Computed properties of Sn3Pb3Se5Te (P4mm)

This crystal was modelled from Sn3Ge3Se5Te (P4mm; itself made from GeSe by substitution) by replacing Ge by Pb.

How was it computed?
The geometry is from r2SCAN (VASP, 500 eV cutoff) under symmetry constraints. Single-point runs followed with the hybrid HSE06 (VASP). Values from PBEsol (VASP) and the machine-learned potential PET-OMAD-S follow a separate relaxation.

Computing times, on virtual CPUs of a shared Intel Xeon server
Method | k-points | One run
r2SCAN (VASP) | 8×8×2 | not given
r2SCAN (GPAW) | 8×8×2 | 10 min on 8 CPUs
PBEsol (VASP) | 8×8×2 | not given
SCAN (VASP) | 8×8×2 | not given
MS-PBEl (VASP) | 8×8×2 | not given
HSE06 (VASP) | 8×8×2 | not given
PET-OMAD-S | n/a | under 1 s on 1 CPU
One run is the wall time to compute the 12-atom cell from scratch, at fixed geometry with those k-points, plus any analysis of its bands, orbitals and charges, which differs between methods. HSE06 (VASP) takes its exact exchange from every second k-point along each axis.

Spin-orbit coupling is left out of the properties listed below, though the crystal holds Pb and Te.

Where are the atoms?
The crystal is tetragonal (P4mm). Its primitive cell in extended XYZ format, in Å:
12
Lattice="-4.3614 0 0 0 -4.3614 0 0 0 18.7872" pbc="T T T"
Pb -2.181 -2.181 3.355
Pb 0 0 6.477
Pb -2.181 -2.181 9.586
Se -2.181 -2.181 6.276
Se 0 0 9.374
Se -2.181 -2.181 12.506
Se 0 0 15.509
Se -2.181 -2.181 18.54
Sn 0 0 18.632
Sn 0 0 12.673
Sn -2.181 -2.181 15.716
Te 0 0 2.867

What is known of its stability?
At 0 K, PET-OMAD-S finds it unstable, with imaginary vibration at the zone centre (down to 44i cm⁻¹).

What does the calculation predict?
Band gap (eV): r2SCAN gives 0.46, HSE06 gives 0.60, PBEsol gives 0.00
Formation energy (eV/atom): r2SCAN gives −0.493, PBEsol gives −0.441, PET-OMAD-S gives −0.438
Volume per atom (Å³): r2SCAN gives 29.78, PBEsol gives 28.30, PET-OMAD-S gives 28.41
Harmonic-mean hole mass (m_e): r2SCAN gives 0.21

In r2SCAN the gap is nearly direct; the valence edge is mainly Se p and Sn s.